Relaxed structures: Si11C3

In Si11C3, one Si atom in 33 (site 7 of 11) was replaced by As, Sn or Sb. All runs used one cell of 42 atoms, in which the atoms and the lattice relaxed.

Si11C3 (Cm), relaxed in r2SCAN:
{"group": "Cm", "cell": {"a": 6.084, "b": 3.513, "c": 20.959, "beta": 95.53}, "sites": [["C", "2a", 0.1086, 0.5, 0.8257], ["C", "2a", 0.2546, 0.5, 0.2637], ["C", "2a", 0.2801, 0.5, 0.3405], ["Si", "2a", 0.0404, 0, 0.1212], ["Si", "2a", 0.0778, 0, 0.2335], ["Si", "2a", 0.1391, 0.5, 0.9174], ["Si", "2a", 0.176, 0, 0.5289], ["Si", "2a", 0.2139, 0, 0.6408], ["Si", "2a", 0.3212, 0, 0.9639], ["Si", "2a", 0.3586, 0, 0.0754], ["Si", "2a", 0.3958, 0.5, 0.6865], ["Si", "2a", 0.433, 0.5, 0.7987], ["Si", "2a", 0.4569, 0, 0.3709], ["Si", "2a", 0.4941, 0, 0.483]]}

Si11C3 (Cm), relaxed in PBEsol:
{"group": "Cm", "cell": {"a": 5.985, "b": 3.455, "c": 21.173, "beta": 95.44}, "sites": [["C", "2a", 0.22, 0, 0.6603], ["C", "2a", 0.2455, 0, 0.736], ["C", "2a", 0.3916, 0, 0.1746], ["Si", "2a", 0.0067, 0.5, 0.5199], ["Si", "2a", 0.0436, 0.5, 0.6309], ["Si", "2a", 0.0669, 0, 0.2004], ["Si", "2a", 0.1037, 0, 0.3114], ["Si", "2a", 0.1417, 0.5, 0.9249], ["Si", "2a", 0.178, 0.5, 0.0347], ["Si", "2a", 0.2869, 0.5, 0.3606], ["Si", "2a", 0.3236, 0.5, 0.4708], ["Si", "2a", 0.3613, 0, 0.0841], ["Si", "2a", 0.4218, 0.5, 0.7651], ["Si", "2a", 0.4587, 0.5, 0.8762]]}

As substituting for Si (site 7 of 11) in Si11C3 (Cm), 1 in 33, relaxed in r2SCAN:
42
Lattice="0 6.0638 0.0005 5.2514 -3.0319 0.0005 -1.7534 -1.0123 -20.934" pbc="T T T"
Si 0 0 -20.187
Si 3.498 -0.004 -20.187
Si 1.746 3.032 -20.187
Si 3.498 -2.028 -19.211
Si 1.752 1.012 -19.211
Si -0.007 4.043 -19.211
C 3.498 -2.034 -17.288
C 1.757 1.015 -17.288
C -0.012 4.047 -17.288
Si 3.498 2.02 -16.828
Si 1.748 -1.012 -16.745
Si -0.003 2.02 -16.745
Si 1.748 -1.012 -14.412
Si -0.003 2.02 -14.412
As 3.498 2.02 -14.402
Si 0.034 0.02 -13.383
Si 3.498 -0.044 -13.382
Si 1.711 3.052 -13.382
Si -0.009 -0.005 -11.048
Si 3.5 0.009 -11.048
Si 1.758 3.027 -11.048
Si 3.5 -2.015 -10.088
Si 1.744 1.007 -10.088
Si 0.005 4.039 -10.088
Si 3.5 -2.02 -7.747
Si 1.748 1.009 -7.747
Si 0.001 4.041 -7.747
C 1.749 -1.011 -7.117
C -0.001 2.021 -7.117
C 3.5 2.021 -7.119
C 1.75 -1.011 -5.513
C -0.001 2.021 -5.513
C 3.5 2.021 -5.514
Si -0.001 0 -4.881
Si 3.5 -0.001 -4.883
Si 1.749 3.031 -4.883
Si -0.001 0 -2.539
Si 3.5 0 -2.543
Si 1.75 3.032 -2.543
Si 3.498 -2.02 -1.577
Si 1.752 1.011 -1.577
Si -0.001 4.04 -1.577

As substituting for Si (site 7 of 11) in Si11C3 (Cm), 1 in 33, relaxed in PBEsol:
42
Lattice="0.0005 5.9827 -0.0009 5.1814 -2.9909 -0.0009 -1.7216 -0.994 -21.0985" pbc="T T T"
Si 0.008 0.005 -20.369
Si 3.461 0.001 -20.371
Si 1.732 2.996 -20.371
Si 3.46 -1.996 -19.332
Si 1.739 1.004 -19.332
Si 0.002 3.995 -19.332
C 3.46 -1.996 -17.417
C 1.738 1.004 -17.417
C 0.002 3.995 -17.417
Si 3.461 1.998 -16.97
Si 1.733 -0.993 -16.878
Si 0.006 1.998 -16.878
Si 1.732 -0.994 -14.546
Si 0.005 1.997 -14.546
As 3.459 1.997 -14.546
Si 0.042 0.024 -13.475
Si 3.459 -0.04 -13.476
Si 1.694 3.016 -13.476
Si -0.011 -0.006 -11.151
Si 3.455 0.014 -11.152
Si 1.74 2.985 -11.152
Si 3.455 -1.983 -10.12
Si 1.719 0.993 -10.12
Si 0.01 3.984 -10.12
Si 3.455 -1.992 -7.78
Si 1.727 0.997 -7.78
Si 0.002 3.988 -7.78
C 1.728 -0.996 -7.161
C 0.001 1.994 -7.161
C 3.455 1.995 -7.165
C 1.728 -0.996 -5.565
C 0.001 1.995 -5.565
C 3.456 1.995 -5.568
Si 3.455 0.001 -4.953
Si 1.729 2.992 -4.953
Si 0.001 0.001 -4.95
Si 0.001 0.001 -2.607
Si 3.455 0.001 -2.614
Si 1.729 2.992 -2.614
Si 3.453 -1.992 -1.585
Si 1.731 0.999 -1.585
Si 0.002 3.986 -1.585

Sn substituting for Si (site 7 of 11) in Si11C3 (Cm), 1 in 33, relaxed in r2SCAN:
42
Lattice="-0.0002 6.0965 -0.0001 5.2797 -3.0484 -0.0001 -1.7593 -1.0157 -21.0498" pbc="T T T"
Si -0.008 -0.005 -20.335
Si 3.52 0.01 -20.335
Si 1.768 3.043 -20.335
Si 3.52 -2.019 -19.369
Si 1.749 1.01 -19.369
Si 0.012 4.058 -19.369
C 3.52 -2.02 -17.452
C 1.75 1.01 -17.451
C 0.011 4.058 -17.452
Si 3.52 2.032 -16.962
Si 1.76 -1.016 -16.872
Si 0 2.032 -16.872
Si 1.76 -1.016 -14.486
Si 0 2.032 -14.486
Sn 3.52 2.032 -14.459
Si 3.52 -0.169 -13.385
Si 0.147 0.085 -13.385
Si 1.614 3.133 -13.385
Si 0.018 0.01 -11.063
Si 3.52 -0.02 -11.063
Si 1.742 3.058 -11.063
Si 3.52 -2.046 -10.11
Si 1.772 1.023 -10.11
Si -0.011 4.071 -10.11
Si 3.52 -2.04 -7.768
Si 1.767 1.02 -7.768
Si -0.007 4.068 -7.768
C 1.76 -1.016 -7.141
C 0 2.033 -7.141
C 3.52 2.032 -7.131
C 1.76 -1.016 -5.538
C 0 2.032 -5.538
C 3.52 2.032 -5.53
Si 0 0 -4.907
Si 3.52 0 -4.904
Si 1.76 3.048 -4.904
Si 0.001 0 -2.569
Si 3.52 -0.001 -2.561
Si 1.759 3.049 -2.561
Si 3.522 -2.034 -1.612
Si 1.758 1.015 -1.612
Si -0.001 4.068 -1.612

Sn substituting for Si (site 7 of 11) in Si11C3 (Cm), 1 in 33, relaxed in PBEsol:
42
Lattice="0.0004 5.9719 -0.0005 5.172 -2.9856 -0.0005 -1.7213 -0.9938 -21.3304" pbc="T T T"
Si -0.006 -0.003 -20.643
Si 3.452 0.014 -20.644
Si 1.738 2.983 -20.644
Si 3.452 -1.975 -19.597
Si 1.717 0.991 -19.597
Si 0.015 3.977 -19.597
C 3.452 -1.974 -17.687
C 1.715 0.99 -17.687
C 0.017 3.976 -17.687
Si 3.452 1.993 -17.224
Si 1.727 -0.993 -17.121
Si 0.004 1.993 -17.121
Si 1.726 -0.994 -14.742
Si 0.003 1.992 -14.742
Sn 3.451 1.992 -14.704
Si 3.45 -0.185 -13.521
Si 0.164 0.094 -13.52
Si 1.565 3.08 -13.521
Si 0.012 0.007 -11.214
Si 3.448 -0.014 -11.215
Si 1.712 2.993 -11.215
Si 3.448 -2 -10.169
Si 1.732 1 -10.169
Si -0.008 3.986 -10.169
Si 3.448 -1.995 -7.829
Si 1.728 0.998 -7.829
Si -0.004 3.983 -7.829
C 1.724 -0.995 -7.212
C 0 1.991 -7.212
C 3.448 1.991 -7.206
C 1.724 -0.995 -5.615
C 0 1.991 -5.615
C 3.448 1.991 -5.61
Si 0 0 -5
Si 3.448 0 -4.999
Si 1.724 2.986 -4.999
Si 0.001 0.001 -2.661
Si 3.449 0 -2.657
Si 1.724 2.987 -2.657
Si 3.45 -1.992 -1.626
Si 1.724 0.995 -1.626
Si 0 3.984 -1.626

Sb substituting for Si (site 7 of 11) in Si11C3 (Cm), 1 in 33, relaxed in r2SCAN:
42
Lattice="0.0001 6.0917 0.0004 5.2756 -3.0458 0.0004 -1.7606 -1.0165 -21.0441" pbc="T T T"
Si -0.007 -0.004 -20.323
Si 3.515 0.005 -20.323
Si 1.762 3.042 -20.323
Si 3.515 -2.025 -19.357
Si 1.751 1.011 -19.357
Si 0.004 4.057 -19.357
C 3.515 -2.027 -17.434
C 1.752 1.012 -17.434
C 0.002 4.058 -17.434
Si 3.515 2.029 -17.024
Si 1.756 -1.017 -16.867
Si -0.002 2.029 -16.867
Si 1.757 -1.016 -14.5
Si -0.001 2.03 -14.5
Sb 3.516 2.03 -14.467
Si 3.516 -0.181 -13.386
Si 0.154 0.089 -13.386
Si 1.601 3.135 -13.386
Si 0.006 0.003 -11.058
Si 3.517 -0.008 -11.058
Si 1.752 3.049 -11.058
Si 3.516 -2.035 -10.105
Si 1.762 1.017 -10.105
Si -0.004 4.063 -10.105
Si 3.517 -2.035 -7.764
Si 1.761 1.017 -7.764
Si -0.004 4.063 -7.764
C 1.758 -1.015 -7.135
C 0 2.03 -7.135
C 3.517 2.03 -7.131
C 1.758 -1.016 -5.533
C 0 2.03 -5.533
C 3.517 2.03 -5.529
Si 0 0 -4.9
Si 3.517 0 -4.899
Si 1.758 3.046 -4.899
Si 0 0 -2.56
Si 3.517 -0.001 -2.558
Si 1.758 3.046 -2.558
Si 3.517 -2.031 -1.605
Si 1.758 1.015 -1.605
Si -0.001 4.061 -1.605

Sb substituting for Si (site 7 of 11) in Si11C3 (Cm), 1 in 33, relaxed in PBEsol:
42
Lattice="0.0003 5.979 0.0002 5.1782 -2.9892 0.0002 -1.7274 -0.9973 -21.2974" pbc="T T T"
Si -0.008 -0.005 -20.604
Si 3.451 0.007 -20.604
Si 1.731 2.985 -20.604
Si 3.451 -1.987 -19.561
Si 1.719 0.992 -19.561
Si 0.005 3.982 -19.561
C 3.451 -1.986 -17.647
C 1.718 0.992 -17.647
C 0.006 3.981 -17.647
Si 3.451 1.992 -17.242
Si 1.725 -0.997 -17.084
Si -0.001 1.992 -17.084
Si 1.725 -0.997 -14.722
Si 0 1.992 -14.722
Sb 3.452 1.993 -14.67
Si 3.452 -0.204 -13.508
Si 0.175 0.101 -13.507
Si 1.549 3.091 -13.508
Si 0.002 0.001 -11.196
Si 3.453 -0.001 -11.197
Si 1.725 2.991 -11.197
Si 3.452 -1.993 -10.16
Si 1.727 0.997 -10.16
Si 0 3.986 -10.16
Si 3.452 -1.995 -7.821
Si 1.729 0.998 -7.821
Si -0.002 3.987 -7.821
C 1.726 -0.997 -7.202
C 0 1.993 -7.202
C 3.452 1.993 -7.199
C 1.726 -0.997 -5.606
C 0 1.993 -5.606
C 3.452 1.993 -5.603
Si -0.001 0 -4.99
Si 3.452 0 -4.99
Si 1.726 2.99 -4.99
Si 0 0 -2.649
Si 3.452 0 -2.649
Si 1.725 2.99 -2.649
Si 3.451 -1.993 -1.62
Si 1.726 0.996 -1.62
Si -0.001 3.985 -1.62
